Relaxed structures: NiSi2

In NiSi2, one Si atom in 16 was replaced by Ge, As or Sn. All runs used one cell of 24 atoms, in which the atoms and the lattice relaxed.

Ge substituting for Si in NiSi2 (Fm-3m), 1 in 16, relaxed in PBE (VASP):
{"group": "F-43m", "cell": {"a": 10.929}, "sites": [["Ge", "4d", 0.25, 0.25, 0.75], ["Ni", "16e", 0.1227, 0.1227, 0.6227], ["Ni", "16e", 0.1248, 0.1248, 0.1248], ["Si", "4a", 0, 0, 0], ["Si", "4b", 0, 0, 0.5], ["Si", "4c", 0.25, 0.25, 0.25], ["Si", "24f", 0, 0, 0.2501], ["Si", "24g", 0.0018, 0.25, 0.25]]}

Sn substituting for Si in NiSi2 (Fm-3m), 1 in 16, relaxed in PBE (VASP):
{"group": "F-43m", "cell": {"a": 11.018}, "sites": [["Ni", "16e", 0.1197, 0.1197, 0.6197], ["Ni", "16e", 0.1247, 0.1247, 0.1247], ["Si", "4a", 0, 0, 0], ["Si", "4b", 0, 0, 0.5], ["Si", "4c", 0.25, 0.25, 0.25], ["Si", "24f", 0, 0, 0.2503], ["Si", "24g", 0.0051, 0.25, 0.25], ["Sn", "4d", 0.25, 0.25, 0.75]]}
